Relaxed structures: ScIrAl2

The outermost plane of Al on both faces of a (001) film of ScIrAl2 was replaced by Si, Ga or Tl. The film has 16 atoms in its cell. They relaxed, at the in-plane lattice that an earlier step gave it.

A (001) film of ScIrAl2, about 14 Å thick (on the ordered crystal's own axes), relaxed in PBEsol:
16
Lattice="5.1625 0 0 -1.6166 3.7521 0 0 0 26.2927" pbc="T T F"
Al 3.05 1.314 6.599
Ir 1.665 2.942 7.777
Sc 0.599 0.258 8.004
Al 3.101 1.336 9.302
Al 0.49 2.436 9.995
Ir 1.855 0.799 11.382
Sc 2.936 3.489 11.465
Al 0.453 2.42 12.777
Al 3.093 1.332 13.516
Sc 0.61 0.263 14.828
Ir 1.691 2.953 14.911
Al 3.056 1.317 16.298
Al 0.445 2.416 16.99
Sc 2.947 3.494 18.289
Ir 1.881 0.81 18.516
Al 0.496 2.438 19.694

A (001) film of ScIrAl2, about 14 Å thick (on the ordered crystal's own axes), with Si for the outermost Al, relaxed in PBEsol:
16
Lattice="5.1625 0 0 -1.6166 3.7521 0 0 0 26.0957" pbc="T T F"
Si 3.003 1.294 6.696
Ir 1.711 2.961 7.67
Sc 0.6 0.258 7.888
Al 3.124 1.346 9.237
Al 0.515 2.446 9.873
Ir 1.853 0.798 11.286
Sc 2.941 3.491 11.381
Al 0.45 2.418 12.677
Al 3.095 1.334 13.419
Sc 0.605 0.261 14.715
Ir 1.693 2.954 14.81
Al 3.031 1.306 16.223
Al 0.422 2.406 16.858
Sc 2.946 3.494 18.208
Ir 1.835 0.791 18.426
Si 0.543 2.458 19.4

A (001) film of ScIrAl2, about 14 Å thick (on the ordered crystal's own axes), with Ga for the outermost Al, relaxed in PBEsol:
16
Lattice="5.1625 0 0 -1.6166 3.7521 0 0 0 26.0957" pbc="T T F"
Ga 3.116 1.342 6.502
Ir 1.673 2.945 7.702
Sc 0.62 0.267 7.875
Al 3.099 1.335 9.209
Al 0.489 2.435 9.894
Ir 1.856 0.8 11.289
Sc 2.937 3.49 11.363
Al 0.451 2.419 12.677
Al 3.095 1.333 13.418
Sc 0.609 0.262 14.733
Ir 1.69 2.952 14.807
Al 3.057 1.317 16.202
Al 0.447 2.417 16.887
Sc 2.926 3.485 18.22
Ir 1.873 0.807 18.393
Ga 0.43 2.41 19.594

A (001) film of ScIrAl2, about 14 Å thick (on the ordered crystal's own axes), with Tl for the outermost Al, relaxed in PBEsol:
16
Lattice="5.1625 0 0 -1.6166 3.7521 0 0 0 26.0957" pbc="T T F"
Tl 3.347 1.442 6.079
Ir 1.634 2.928 7.764
Sc 0.64 0.276 7.932
Al 3.09 1.331 9.158
Al 0.467 2.425 9.928
Ir 1.855 0.799 11.278
Sc 2.927 3.486 11.355
Al 0.452 2.419 12.688
Al 3.094 1.333 13.408
Sc 0.618 0.266 14.741
Ir 1.691 2.953 14.818
Al 3.079 1.327 16.168
Al 0.456 2.421 16.937
Sc 2.906 3.476 18.164
Ir 1.912 0.824 18.331
Tl 0.199 2.31 20.016
